Relaxed structures: GaAlO3

Biaxial strain was applied to GaAlO3 in the (0001) plane. Positive strain is tensile. The atoms and the rest of the lattice relaxed, so that the only stress is the imposed one.

GaAlO3 (R3c), -1.5% biaxial strain in the (0001) plane, relaxed in PBEsol (VASP):
{"group": "R3c", "cell": {"a": 4.817, "c": 13.329}, "sites": [["Al", "6a", 0, 0, 0.1503], ["Ga", "6a", 0, 0, 0.3578], ["O", "18b", 0.0192, 0.3719, 0.914]]}

GaAlO3 (R3c), -0.75% biaxial strain in the (0001) plane, relaxed in PBEsol (VASP):
{"group": "R3c", "cell": {"a": 4.854, "c": 13.265}, "sites": [["Al", "6a", 0, 0, 0.3501], ["Ga", "6a", 0, 0, 0.1416], ["O", "18b", 0.0387, 0.353, 0.4194]]}

GaAlO3 (R3c), +0.75% biaxial strain in the (0001) plane, relaxed in PBEsol (VASP):
{"group": "R3c", "cell": {"a": 4.927, "c": 13.141}, "sites": [["Al", "6a", 0, 0, 0.1492], ["Ga", "6a", 0, 0, 0.3594], ["O", "18b", 0.0184, 0.3128, 0.2472]]}

GaAlO3 (R3c), +1.5% biaxial strain in the (0001) plane, relaxed in PBEsol (VASP):
{"group": "R3c", "cell": {"a": 4.964, "c": 13.08}, "sites": [["Al", "6a", 0, 0, 0.3512], ["Ga", "6a", 0, 0, 0.1401], ["O", "18b", 0.039, 0.3543, 0.4196]]}

GaAlO3 (R3c), +1.5% biaxial strain in the (0001) plane, other dimensions held, relaxed in PBEsol (VASP):
{"group": "R3c", "cell": {"a": 4.964, "c": 13.202}, "sites": [["Al", "6a", 0, 0, 0.351], ["Ga", "6a", 0, 0, 0.1407], ["O", "18b", 0.0388, 0.3543, 0.4195]]}
